Relaxed structures: Pt5AgSi

In Pt5AgSi, one Si atom in 4 was replaced by Al, Ga or As. All runs used one cell of 28 atoms, in which the atoms and the lattice relaxed.

Al substituting for Si in Pt5AgSi (P4/mmm), 1 in 4, relaxed in r2SCAN:
{"group": "I4/mmm", "cell": {"a": 7.851, "c": 14.268}, "sites": [["Ag", "8f", 0.25, 0.25, 0.25], ["Al", "2b", 0, 0, 0.5], ["Pt", "4d", 0, 0.5, 0.25], ["Pt", "4e", 0, 0, 0.2509], ["Pt", "16n", 0, 0.2492, 0.102], ["Pt", "16n", 0, 0.2533, 0.3959], ["Si", "2a", 0, 0, 0], ["Si", "4c", 0, 0.5, 0]]}

Al substituting for Si in Pt5AgSi (P4/mmm), 1 in 4, relaxed in PBEsol:
{"group": "I4/mmm", "cell": {"a": 7.822, "c": 14.13}, "sites": [["Ag", "8f", 0.25, 0.25, 0.25], ["Al", "2b", 0, 0, 0.5], ["Pt", "4d", 0, 0.5, 0.25], ["Pt", "4e", 0, 0, 0.2506], ["Pt", "16n", 0, 0.2493, 0.1027], ["Pt", "16n", 0, 0.2532, 0.3951], ["Si", "2a", 0, 0, 0], ["Si", "4c", 0, 0.5, 0]]}

Al substituting for Si in Pt5AgSi (P4/mmm), 1 in 4, relaxed in r2SCAN+SOC:
{"group": "I4/mmm", "cell": {"a": 7.856, "c": 14.226}, "sites": [["Ag", "8f", 0.25, 0.25, 0.25], ["Al", "2b", 0, 0, 0.5], ["Pt", "4d", 0, 0.5, 0.25], ["Pt", "4e", 0, 0, 0.2511], ["Pt", "16n", 0, 0.2492, 0.1022], ["Pt", "16n", 0, 0.2534, 0.3959], ["Si", "2a", 0, 0, 0], ["Si", "4c", 0, 0.5, 0]]}

Ga substituting for Si in Pt5AgSi (P4/mmm), 1 in 4, relaxed in r2SCAN:
{"group": "I4/mmm", "cell": {"a": 7.852, "c": 14.296}, "sites": [["Ag", "8f", 0.25, 0.25, 0.25], ["Ga", "2b", 0, 0, 0.5], ["Pt", "4d", 0, 0.5, 0.25], ["Pt", "4e", 0, 0, 0.2501], ["Pt", "16n", 0, 0.249, 0.1018], ["Pt", "16n", 0, 0.2547, 0.3946], ["Si", "2a", 0, 0, 0], ["Si", "4c", 0, 0.5, 0]]}

Ga substituting for Si in Pt5AgSi (P4/mmm), 1 in 4, relaxed in PBEsol:
{"group": "I4/mmm", "cell": {"a": 7.824, "c": 14.152}, "sites": [["Ag", "8f", 0.25, 0.25, 0.25], ["Ga", "2b", 0, 0, 0.5], ["Pt", "4d", 0, 0.5, 0.25], ["Pt", "4e", 0, 0, 0.2501], ["Pt", "16n", 0, 0.2491, 0.1025], ["Pt", "16n", 0, 0.2544, 0.394], ["Si", "2a", 0, 0, 0], ["Si", "4c", 0, 0.5, 0]]}

Ga substituting for Si in Pt5AgSi (P4/mmm), 1 in 4, relaxed in r2SCAN+SOC:
{"group": "I4/mmm", "cell": {"a": 7.858, "c": 14.251}, "sites": [["Ag", "8f", 0.25, 0.25, 0.25], ["Ga", "2b", 0, 0, 0.5], ["Pt", "4d", 0, 0.5, 0.25], ["Pt", "4e", 0, 0, 0.2504], ["Pt", "16n", 0, 0.249, 0.102], ["Pt", "16n", 0, 0.2548, 0.3946], ["Si", "2a", 0, 0, 0], ["Si", "4c", 0, 0.5, 0]]}

As substituting for Si in Pt5AgSi (P4/mmm), 1 in 4, relaxed in r2SCAN:
{"group": "I4/mmm", "cell": {"a": 7.857, "c": 14.304}, "sites": [["Ag", "8f", 0.25, 0.25, 0.25], ["As", "2b", 0, 0, 0.5], ["Pt", "4d", 0, 0.5, 0.25], ["Pt", "4e", 0, 0, 0.249], ["Pt", "16n", 0, 0.2495, 0.1016], ["Pt", "16n", 0, 0.2539, 0.3949], ["Si", "2a", 0, 0, 0], ["Si", "4c", 0, 0.5, 0]]}

As substituting for Si in Pt5AgSi (P4/mmm), 1 in 4, relaxed in PBEsol:
{"group": "I4/mmm", "cell": {"a": 7.834, "c": 14.136}, "sites": [["Ag", "8f", 0.25, 0.25, 0.25], ["As", "2b", 0, 0, 0.5], ["Pt", "4d", 0, 0.5, 0.25], ["Pt", "4e", 0, 0, 0.2491], ["Pt", "16n", 0, 0.2495, 0.1024], ["Pt", "16n", 0, 0.2536, 0.3944], ["Si", "2a", 0, 0, 0], ["Si", "4c", 0, 0.5, 0]]}

As substituting for Si in Pt5AgSi (P4/mmm), 1 in 4, relaxed in r2SCAN+SOC:
{"group": "I4/mmm", "cell": {"a": 7.862, "c": 14.263}, "sites": [["Ag", "8f", 0.25, 0.25, 0.25], ["As", "2b", 0, 0, 0.5], ["Pt", "4d", 0, 0.5, 0.25], ["Pt", "4e", 0, 0, 0.2487], ["Pt", "16n", 0, 0.2495, 0.1018], ["Pt", "16n", 0, 0.2538, 0.3947], ["Si", "2a", 0, 0, 0], ["Si", "4c", 0, 0.5, 0]]}
